Hexagonal Ta2Mo3N5 from first principles

This crystal was built from Ta2W3N5 (P-6m2; itself made from WN by substitution) by replacing W by Mo.

Method
Structure relaxed by r2SCAN in a DFT program. Relaxed separately: the hybrid HSE06.

Computing times, on virtual CPUs of a shared AMD EPYC server
Method | k-points | One run
r2SCAN | 13×13×2 | 50 s on 1 CPU
r2SCAN+D3(BJ)-ATM | 13×13×2 | 28 s on 1 CPU
HSE06 | 12×12×2 | 47 s on 4 CPUs
PBEsol+DMFT (w2dynamics) | 20×20×4 | not given
One run is the wall time to compute the 10-atom cell from scratch, at fixed geometry with those k-points, plus any analysis of its bands, orbitals and charges, which differs between methods. DMFT's k-points and times are for primitive cells, which can have fewer atoms, and one run covers its bands and all the iterations of its loop.

The resistivity is only the part that phonons cause in a perfect, ordered crystal, by the Boltzmann equation with harmonic phonons and no thermal expansion. In tests, half of 74 compounds measured 1.1 to 2 times r2SCAN's value, or 1.2 to 2.1 times PBEsol's, in part from their defects. A quarter measured more, carbides often several times as much, and a few about a third less than was computed. Spin-orbit coupling is left out, and can matter with Ta: in tests with Ta, W, Re, Ir and Pt, leaving it out put the resistivity 4 to 36% low. With a mean free path under about 3 nm a real metal's resistivity begins to saturate. That is left out, and may be why PBEsol puts titanium's and vanadium's about 25% high. Vanadium's is 60% high in r2SCAN, which makes its coupling too strong. The mean over directions is the inverse of the mean conductivity, and is near a polycrystal's value. HSE06 tends to make a metal's bands too wide and its moments too large, so a GGA is often nearer to measurement.

Structure
The crystal is hexagonal (P-6m2). Its primitive cell in extended XYZ format, in Å:
10
Lattice="2.9012 0 0 -1.4506 2.5126 0 0 0 14.2377" pbc="T T T"
N 1.451 0.838 12.815
N 1.451 0.838 1.423
N 1.451 0.838 4.27
N 1.451 0.838 7.119
N 1.451 0.838 9.968
Ta 0 0 2.857
Ta 0 0 11.381
Mo 0 0 0
Mo 0 0 5.721
Mo 0 0 8.516

Stability
At 0 K, r2SCAN finds no imaginary vibration in a supercell of 500 atoms.

Properties
Method | Formation energy (eV/atom) | Volume per atom (Å³) | Resistivity from phonons at 300 K (mean over directions), in μΩ cm
r2SCAN | −0.738 | 10.38 | 57.1
HSE06 | −0.621 | 10.21 | n/a

It has no band gap in r2SCAN, and the states at the Fermi level are mainly Mo d. It has none in HSE06 either. PBEsol in a DFT program disagrees on the resistivity from phonons at 300 K (mean over directions), giving 37.4 μΩ cm. Dynamical mean-field theory (PBEsol+DMFT in w2dynamics; U = 3.7 eV and J = 0.53 eV on Mo d; a static U of 6 eV on N p) describes the paramagnet at 600 K. Such results depend on U and J, and some true Mott insulators stay metals. The paramagnet is a Fermi liquid. It has a mass enhancement of 1.1 and no large unscreened d moment.